Trigonal Lu2InSbO6 from first principles

Lu2InSbO6 was modelled from BiSbO3 (R-3) by replacing Bi by Lu, then replacing 50% of the Sb by In in an ordered pattern.

VASP relaxed the cell in PBEsol, with PBE PAW potentials (O, In_d, Sb, Lu), a 520 eV cutoff, Gaussian smearing of 0.02 eV. That geometry also served for the hybrid HSE06@PBE (GPAW). A copy was also relaxed with the machine-learned potential MACE-MPA-0+D3(BJ).

Computing times, on virtual CPUs of a shared server
Method | k-points | One run
PBEsol (VASP) | 5×5×5 | not given
r2SCAN (GPAW) | 5×5×5 | 4.4 min on 8 CPUs
HSE06@PBE (GPAW) | 3×3×3 | 4.2 min on 4 CPUs
MACE-MPA-0+D3(BJ) | n/a | under 1 s on 1 CPU
One run is the wall time to compute the 10-atom cell from scratch, at fixed geometry with those k-points, plus any analysis of its bands, orbitals and charges, which differs between methods.

The HSE06@PBE k-mesh misses a band edge, which was reached by a step of 0.16 eV along the PBEsol bands.

The crystal is trigonal, R3 (No. 146, hexagonal axes), with a = 5.693 Å, c = 14.628 Å. Its sites are O 9b (0.3776, 0.0377, 0.0820), 9b (0.2963, 0.2676, 0.2513); In 3a (0, 0, 0.3564); Sb 3a (0, 0, 0.6421); Lu 3a (0, 0, 0.1425), 3a (0, 0, 0.8593).

Property | PBEsol | HSE06@PBE | MACE-MPA-0+D3(BJ)
Band gap (eV) | 2.19 | 3.32 | n/a
Formation energy (eV/atom) | −2.479 | n/a | −2.704
Volume per atom (Å³) | 13.69 | n/a | 13.64
Mean static permittivity | 45.3 | n/a | n/a
Bulk modulus (GPa) | 136 | n/a | 119

In PBEsol the gap is direct; the valence edge is mainly O p and Sb s.

At 0 K, PBEsol finds no imaginary vibration at the zone centre, though MACE-MPA-0+D3(BJ) finds it unstable, with imaginary vibration in a supercell of 80 atoms (down to 59i cm⁻¹). Its PBEsol energy of mixing from LuSbO3 and LuInO3 in the R-3 structure is +40 meV/atom.